Relaxed structures: Nb5V3C3N5

The amount of O in Nb5V3C3N5 was varied, by putting it in place of one N atom (site 3 of 5) in cells of 64 and 16 atoms. In each cell the atoms and the lattice relaxed.

Nb5V3C3N5 (P3m1), relaxed in LAK (VASP):
{"group": "P3m1", "cell": {"a": 2.962, "c": 22.551}, "sites": [["C", "1b", "1/3", "2/3", 0.261], ["C", "1b", "1/3", "2/3", 0.6225], ["C", "1b", "1/3", "2/3", 0.9988], ["N", "1b", "1/3", "2/3", 0.1293], ["N", "1b", "1/3", "2/3", 0.3767], ["N", "1b", "1/3", "2/3", 0.5054], ["N", "1b", "1/3", "2/3", 0.7394], ["N", "1b", "1/3", "2/3", 0.8676], ["Nb", "1c", "2/3", "1/3", 0.0631], ["Nb", "1c", "2/3", "1/3", 0.1948], ["Nb", "1c", "2/3", "1/3", 0.4409], ["Nb", "1c", "2/3", "1/3", 0.8037], ["Nb", "1c", "2/3", "1/3", 0.9349], ["V", "1c", "2/3", "1/3", 0.3166], ["V", "1c", "2/3", "1/3", 0.5652], ["V", "1c", "2/3", "1/3", 0.6799]]}

O substituting for N (site 3 of 5) in Nb5V3C3N5 (P3m1), 5% O, relaxed in r2SCAN (our DFT code):
{"group": "P3m1", "cell": {"a": 5.842, "c": 22.248}, "sites": [["C", "1a", 0, 0, 0.26], ["C", "1a", 0, 0, 0.6219], ["C", "1a", 0, 0, 0.9989], ["C", "3d", 0, 0.5, 0.9989], ["C", "3d", 0.0018, 0.5009, 0.6228], ["C", "3d", 0.5001, 0.0003, 0.26], ["N", "1a", 0, 0, 0.129], ["N", "1a", 0, 0, 0.3773], ["N", "1a", 0, 0, 0.7407], ["N", "1a", 0, 0, 0.868], ["N", "3d", 0, 0.5, 0.868], ["N", "3d", 0, 0.5, 0.129], ["N", "3d", 0.0005, 0.5003, 0.5043], ["N", "3d", 0.0012, 0.5006, 0.3772], ["N", "3d", 0.5002, 0.0003, 0.7408], ["Nb", "1c", "2/3", "1/3", 0.0632], ["Nb", "1c", "2/3", "1/3", 0.1942], ["Nb", "1c", "2/3", "1/3", 0.4406], ["Nb", "1c", "2/3", "1/3", 0.8044], ["Nb", "1c", "2/3", "1/3", 0.9348], ["Nb", "3d", 0.1666, 0.3333, 0.8043], ["Nb", "3d", 0.1667, 0.3333, 0.1942], ["Nb", "3d", 0.1667, 0.3333, 0.0632], ["Nb", "3d", 0.1667, 0.3333, 0.9347], ["Nb", "3d", 0.168, 0.3361, 0.4399], ["O", "1a", 0, 0, 0.5033], ["V", "1c", "2/3", "1/3", 0.3163], ["V", "1c", "2/3", "1/3", 0.5648], ["V", "1c", "2/3", "1/3", 0.6809], ["V", "3d", 0.1667, 0.3333, 0.3164], ["V", "3d", 0.1667, 0.3334, 0.6808], ["V", "3d", 0.17, 0.3399, 0.5659]]}

O substituting for N (site 3 of 5) in Nb5V3C3N5 (P3m1), 5% O, relaxed in PBEsol (our DFT code):
{"group": "P3m1", "cell": {"a": 5.8, "c": 22.132}, "sites": [["C", "1a", 0, 0, 0.2599], ["C", "1a", 0, 0, 0.622], ["C", "1a", 0, 0, 0.9989], ["C", "3d", 0, 0.5, 0.9989], ["C", "3d", 0.0017, 0.5009, 0.6228], ["C", "3d", 0.5002, 0.0003, 0.2599], ["N", "1a", 0, 0, 0.129], ["N", "1a", 0, 0, 0.3771], ["N", "1a", 0, 0, 0.7406], ["N", "1a", 0, 0, 0.868], ["N", "3d", 0, 0.5, 0.129], ["N", "3d", 0.0007, 0.5004, 0.5045], ["N", "3d", 0.0013, 0.5006, 0.377], ["N", "3d", 0.5, 0, 0.8681], ["N", "3d", 0.5002, 0.0003, 0.7407], ["Nb", "1c", "2/3", "1/3", 0.0634], ["Nb", "1c", "2/3", "1/3", 0.1941], ["Nb", "1c", "2/3", "1/3", 0.4406], ["Nb", "1c", "2/3", "1/3", 0.8044], ["Nb", "1c", "2/3", "1/3", 0.9346], ["Nb", "3d", 0.1667, 0.3333, 0.8043], ["Nb", "3d", 0.1667, 0.3333, 0.1941], ["Nb", "3d", 0.1667, 0.3333, 0.0634], ["Nb", "3d", 0.1667, 0.3333, 0.9345], ["Nb", "3d", 0.1679, 0.3359, 0.44], ["O", "1a", 0, 0, 0.5035], ["V", "1c", "2/3", "1/3", 0.3167], ["V", "1c", "2/3", "1/3", 0.5645], ["V", "1c", "2/3", "1/3", 0.6811], ["V", "3d", 0.1666, 0.3333, 0.6811], ["V", "3d", 0.1667, 0.3334, 0.3168], ["V", "3d", 0.1695, 0.339, 0.5655]]}

O substituting for N (site 3 of 5) in Nb5V3C3N5 (P3m1), 5% O, relaxed in HSE06 (our DFT code):
{"group": "P3m1", "cell": {"a": 5.805, "c": 22.092}, "sites": [["C", "1a", 0, 0, 0.2602], ["C", "1a", 0, 0, 0.6219], ["C", "1a", 0, 0, 0.9989], ["C", "3d", 0.0021, 0.501, 0.6227], ["C", "3d", 0.5, 0, 0.9989], ["C", "3d", 0.5001, 0.0002, 0.2602], ["N", "1a", 0, 0, 0.1291], ["N", "1a", 0, 0, 0.3773], ["N", "1a", 0, 0, 0.7405], ["N", "1a", 0, 0, 0.8681], ["N", "3d", 0, 0.5, 0.8682], ["N", "3d", 0, 0.5, 0.1291], ["N", "3d", 0.0004, 0.5002, 0.5044], ["N", "3d", 0.0011, 0.5006, 0.3772], ["N", "3d", 0.5001, 0.0003, 0.7407], ["Nb", "1c", "2/3", "1/3", 0.0632], ["Nb", "1c", "2/3", "1/3", 0.1943], ["Nb", "1c", "2/3", "1/3", 0.4406], ["Nb", "1c", "2/3", "1/3", 0.8043], ["Nb", "1c", "2/3", "1/3", 0.9347], ["Nb", "3d", 0.1666, 0.3332, 0.8043], ["Nb", "3d", 0.1667, 0.3333, 0.1943], ["Nb", "3d", 0.1667, 0.3333, 0.0632], ["Nb", "3d", 0.1667, 0.3333, 0.9347], ["Nb", "3d", 0.168, 0.336, 0.4399], ["O", "1a", 0, 0, 0.5032], ["V", "1c", "2/3", "1/3", 0.3162], ["V", "1c", "2/3", "1/3", 0.5649], ["V", "1c", "2/3", "1/3", 0.6807], ["V", "3d", 0.1666, 0.3332, 0.3163], ["V", "3d", 0.1672, 0.3344, 0.6806], ["V", "3d", 0.1703, 0.3405, 0.566]]}

O substituting for N (site 3 of 5) in Nb5V3C3N5 (P3m1), 20% O, relaxed in r2SCAN (our DFT code):
16
Lattice="2.9184 0 0 -1.4592 2.5274 0 0 0 22.3716" pbc="T T T"
Nb 1.459 0.842 1.409
N 0 1.685 2.874
Nb 1.459 0.842 4.323
C 0 1.685 5.798
V 1.459 0.842 7.04
N 0 1.685 8.437
Nb 1.459 0.842 9.793
O 0 1.685 11.243
V 1.459 0.842 12.718
C 0 1.685 13.934
V 1.459 0.842 15.277
N 0 1.685 16.593
Nb 1.459 0.842 18.018
N 0 1.685 19.433
Nb 1.459 0.842 20.919
C 0 1.685 22.347

O substituting for N (site 3 of 5) in Nb5V3C3N5 (P3m1), 20% O, relaxed in PBEsol (our DFT code):
16
Lattice="2.8974 0 0 -1.4487 2.5092 0 0 0 22.234" pbc="T T T"
Nb 1.449 0.836 1.406
N 0 1.673 2.859
Nb 1.449 0.836 4.299
C 0 1.673 5.762
V 1.449 0.836 7.013
N 0 1.673 8.375
Nb 1.449 0.836 9.739
O 0 1.673 11.184
V 1.449 0.836 12.623
C 0 1.673 13.85
V 1.449 0.836 15.182
N 0 1.673 16.485
Nb 1.449 0.836 17.904
N 0 1.673 19.313
Nb 1.449 0.836 20.785
C 0 1.673 22.21

O substituting for N (site 3 of 5) in Nb5V3C3N5 (P3m1), 20% O, relaxed in LAK (VASP):
16
Lattice="2.9594 0 0 -1.4797 2.5629 0 0 0 22.7198" pbc="T T T"
Nb 1.48 0.854 1.43
N 0 1.709 2.926
Nb 1.48 0.854 4.399
C 0 1.709 5.902
V 1.48 0.854 7.142
N 0 1.709 8.558
Nb 1.48 0.854 9.94
O 0 1.709 11.437
V 1.48 0.854 12.924
C 0 1.709 14.146
V 1.48 0.854 15.507
N 0 1.709 16.828
Nb 1.48 0.854 18.294
N 0 1.709 19.733
Nb 1.48 0.854 21.254
C 0 1.709 22.699

O substituting for N (site 3 of 5) in Nb5V3C3N5 (P3m1), 20% O, relaxed in HSE06 (our DFT code):
16
Lattice="2.8995 0 0 -1.4497 2.511 0 0 0 22.2245" pbc="T T T"
Nb 1.45 0.837 1.398
N 0 1.674 2.855
Nb 1.45 0.837 4.292
C 0 1.674 5.763
V 1.45 0.837 6.987
N 0 1.674 8.382
Nb 1.45 0.837 9.725
O 0 1.674 11.159
V 1.45 0.837 12.64
C 0 1.674 13.84
V 1.45 0.837 15.179
N 0 1.674 16.487
Nb 1.45 0.837 17.903
N 0 1.674 19.313
Nb 1.45 0.837 20.785
C 0 1.674 22.202
